Relaxed structures: CdZnO2

Biaxial strain was applied to CdZnO2 in the (10-10) plane. Positive strain is tensile. Indices refer to the conventional cell of the ordered crystal (R3m). The atoms and the rest of the lattice relaxed, so that the only stress is the imposed one.

CdZnO2 (R3m), relaxed in PBE:
{"group": "R3m", "cell": {"a": 3.417, "c": 17.17}, "sites": [["Cd", "3a", 0, 0, 0.0027], ["O", "3a", 0, 0, 0.132], ["O", "3a", 0, 0, 0.6148], ["Zn", "3a", 0, 0, 0.5005]]}

CdZnO2 (R3m), -1.5% biaxial strain in the (10-10) plane, relaxed in PBE:
{"group": "Cm", "cell": {"a": 6.029, "b": 3.366, "c": 6.023, "beta": 110.63}, "sites": [["Cd", "2a", 0, 0, 0.9935], ["O", "2a", 0.3658, 0.5, 0.6018], ["O", "2a", 0.3839, 0, 0.1541], ["Zn", "2a", 0.0003, 0.5, 0.5006]]}

CdZnO2 (R3m), +1.5% biaxial strain in the (10-10) plane, relaxed in PBE:
{"group": "Cm", "cell": {"a": 5.811, "b": 3.468, "c": 6.084, "beta": 107.31}, "sites": [["Cd", "2a", 0.495, 0.5, 0.9905], ["O", "2a", 0.3697, 0.5, 0.6059], ["O", "2a", 0.3865, 0, 0.157], ["Zn", "2a", 0.4989, 0, 0.4966]]}

CdZnO2 (R3m), +3% biaxial strain in the (10-10) plane, relaxed in PBE:
{"group": "Cm", "cell": {"a": 5.706, "b": 3.52, "c": 6.114, "beta": 105.53}, "sites": [["Cd", "2a", 0.0071, 0, 0.0104], ["O", "2a", 0.1123, 0.5, 0.8419], ["O", "2a", 0.129, 0, 0.3925], ["Zn", "2a", 0.0016, 0.5, 0.5052]]}

CdZnO2 (R3m), +3% biaxial strain in the (10-10) plane, other dimensions held, relaxed in PBE:
{"group": "Cm", "cell": {"a": 5.919, "b": 3.52, "c": 6.217, "beta": 108.5}, "sites": [["Cd", "2a", 0.0066, 0, 0.0074], ["O", "2a", 0.114, 0.5, 0.8443], ["O", "2a", 0.1289, 0, 0.3937], ["Zn", "2a", 0.0004, 0.5, 0.5046]]}
